Orthorhombic Y2Sc2BiTe3 from first principles

This crystal was derived from Sc4BiTe3 (Cmmm) by replacing 50% of the Sc by Y in an ordered pattern.

We optimised the atoms and lattice with plane-wave r2SCAN in our DFT code, keeping the symmetry. For comparison we relaxed it with the hybrid HSE06 (our DFT code) and PBEsol (our DFT code).

Computing times, on virtual CPUs of a shared AMD EPYC server
Method | k-points | One run
r2SCAN (our DFT code) | 6×6×10 | 95 s on 1 CPU
r2SCAN (VASP) | 6×6×10 | not given
PBEsol (our DFT code) | 6×6×10 | 81 s on 1 CPU
LAK (VASP) | 6×6×10 | not given
HSE06 (our DFT code) | 5×5×8 | 37 s on 8 CPUs
HSEsol+SOC (our DFT code) | 5×5×8 | 2.5 min on 16 CPUs
One run is the wall time to compute the 8-atom cell from scratch, at fixed geometry with those k-points, plus any analysis of its bands, orbitals and charges, which differs between methods.

HSE06 tends to make a metal's bands too wide and its moments too large, so a GGA is often nearer to measurement. The density of states is a broadened average over interpolated bands, and can be 20% or more from the value at the Fermi level itself.

The crystal is orthorhombic (Cmmm). Its primitive cell in fractional coordinates:
a, b, c = 7.459, 7.459, 4.291 Å; α, β, γ = 90°, 90°, 109.68°
Sc 0.2468 0.2468 0.5
Sc 0.7532 0.7532 0.5
Y 0.7496 0.2504 0
Y 0.2504 0.7496 0
Te 0.5 0.5 0
Te 0 0.5 0.5
Te 0.5 0 0.5
Bi 0 0 0

Property | Method and value
Formation energy (eV/atom) | r2SCAN gives −1.298, HSE06 gives −1.272, PBEsol gives −1.152
Volume per atom (Å³) | r2SCAN gives 28.09, HSE06 gives 27.67, PBEsol gives 26.95
Bulk modulus (GPa) | r2SCAN gives 63, HSE06 gives 65, PBEsol gives 66
Density of states within 0.4 eV of E_F (states/eV per atom) | r2SCAN gives 0.65, HSE06 gives 0.51, PBEsol gives 0.61
Shear modulus (GPa) | r2SCAN gives 31, HSE06 gives 30, PBEsol gives 30
Debye temperature from elasticity (K) | r2SCAN gives 242, HSE06 gives 239, PBEsol gives 236

It has no band gap in r2SCAN, and the states at the Fermi level are mainly Sc d and Y d. It has none in HSE06 or HSEsol+SOC either.

At 0 K, the machine-learned potential PET-MAD-S 1.6 finds a vibration that is very soft or unstable. Its r2SCAN energy of mixing from Sc4BiTe3 and Y4BiTe3 in the Cmmm structure is +22 meV/atom.